Relaxed structures: CdSnO3

One point defect at a time was put into CdSnO3: O vacancy; Sn vacancy. The perfect cell has 30 atoms. Its lattice was held, and the atoms relaxed.

A neutral O vacancy in CdSnO3 (R-3), 30-atom cell, relaxed in PBE (VASP):
29
Lattice="2.778 4.8117 0 2.778 -4.8117 0 0 0 -15.2749" pbc="T T T"
Cd 2.794 -1.587 -14.768
O 1.851 0.279 -13.9
O 4.462 1.471 -13.902
O 2.105 3.138 -13.885
Sn 0.034 0.028 -12.905
Sn 2.82 1.635 -12.537
O 3.533 3.333 -11.556
O 3.946 0.189 -11.544
O 0.999 1.387 -11.549
Cd 2.834 -1.569 -10.623
Cd 0.081 0.062 -9.673
O 4.49 -1.695 -8.827
O 2.18 -0.085 -8.78
O 1.936 -2.923 -8.694
Sn 2.802 1.673 -7.939
Sn 2.887 -1.546 -7.238
O 1.204 1.503 -6.498
O 3.696 2.796 -6.402
Cd 5.338 -0.093 -5.707
Cd 2.671 1.596 -4.577
O 4.507 -1.342 -3.764
O 1.587 -0.182 -3.761
O 2.008 -3.32 -3.749
Sn 2.701 -1.614 -2.746
Sn 5.494 -0.004 -2.4
O 3.432 -3.118 -1.421
O 1.054 -1.457 -1.407
O 3.678 -0.258 -1.398
Cd 2.74 1.603 -0.505

A neutral Sn vacancy in CdSnO3 (R-3), 30-atom cell, spin-polarized, relaxed in PBE (VASP):
29
Lattice="2.778 4.8117 0 2.778 -4.8117 0 0 0 -15.2749" pbc="T T T"
Cd 2.778 -1.604 -14.724
O 1.823 0.251 -13.869
O 4.427 1.453 -13.869
O 2.084 3.107 -13.869
Sn 0 0 -12.885
Sn 2.778 1.604 -12.499
O 3.903 0.146 -11.542
O 0.953 1.359 -11.542
O 3.478 3.307 -11.542
Cd 2.778 -1.604 -10.656
Cd 0 0 -9.623
O 1.821 -2.946 -8.817
O 4.419 -1.761 -8.817
O 2.094 -0.104 -8.817
Sn 2.778 1.604 -7.847
Sn 2.778 -1.604 -7.429
O 3.523 0.106 -6.505
O 1.109 1.708 -6.505
O 3.703 2.998 -6.505
Cd 0 0 -5.365
Cd 2.778 1.604 -4.687
O 2.031 -3.207 -3.869
O 4.54 -1.45 -3.869
O 1.763 -0.155 -3.869
Sn 2.778 -1.604 -2.856
O 3.566 -2.829 -1.313
O 1.323 -1.674 -1.313
O 3.445 -0.309 -1.313
Cd 2.778 1.604 -0.45
